Orthorhombic Sn3Si3N8 from first principles

This crystal was modelled from Sn3Ge3N8 (Imm2; itself made from Ge3N4 by substitution) by replacing Ge by Si.

Structure relaxed by HSE06 in our DFT code. Also run on that structure: G0W0@PBEsol (VASP). Relaxed separately: r2SCAN (our DFT code).

Computing times, on virtual CPUs of a shared Intel Xeon server
Method | k-points | One run
HSE06 (our DFT code) | 3×3×3 | 3.2 min on 1 CPU
r2SCAN (our DFT code) | 5×5×5 | 2.1 min on 1 CPU
GLLB-SC (GPAW) | 5×5×5 | not given
DD-PBE0 (our DFT code) | 3×3×3 | 60 s on 2 CPUs
G0W0@PBEsol (VASP) | 3×3×3 | not given
evGW0@r2SCAN (VASP) | 2×2×2 | not given
One run is the wall time to compute the 14-atom cell from scratch, at fixed geometry with those k-points, plus any analysis of its bands, orbitals and charges, which differs between methods. One run of DD-PBE0 (our DFT code) leaves out the run for its permittivity. Semilocal runs correct the energies, forces and stresses of HSE06 (our DFT code) for a coarse k-mesh, and a single run's time leaves them out.

The G0W0@PBEsol gap is rough, as its basis and k-mesh aren't fully converged. The HSE06 k-mesh is coarse, which can put its gap about 0.05 eV off.

The crystal is orthorhombic (Imm2). Its primitive cell in POSCAR format:
Sn3Si3N8
1.0
-2.9562 2.9973 4.1785
2.9562 -2.9973 4.1785
2.9562 2.9973 -4.1785
N Si Sn
8 3 3
Direct
0.6313 0.8675 0.7638
0.6545 0.9168 0.2623
0.6634 0.3746 0.2888
0.6545 0.3923 0.7377
0.1036 0.8675 0.2362
0.1092 0.8519 0.7427
0.0857 0.3746 0.7112
0.1092 0.3665 0.2573
0.8737 0.1328 0.2591
0.8737 0.6147 0.7409
0.2406 0.7406 0.5
0.8733 0.1225 0.7508
0.3716 0.1225 0.2492
0.5056 0.5056 0

Property | HSE06 | G0W0@PBEsol | r2SCAN
Band gap (eV) | 2.87 | 2.64 | 1.99
Formation energy (eV/atom) | −0.180 | n/a | −0.294
Volume per atom (Å³) | 10.58 | n/a | 10.69
Bulk modulus (GPa) | 245 | n/a | 234

In HSE06 the gap is direct. In VASP, PBEsol gives a formation energy of −0.364 eV/atom (while in our DFT code it gives −0.323 eV/atom). The self-consistent evGW0@r2SCAN in the program VASP gives a band gap of 2.77 eV.

At 0 K, PBEsol in our DFT code finds no imaginary vibration at the zone centre.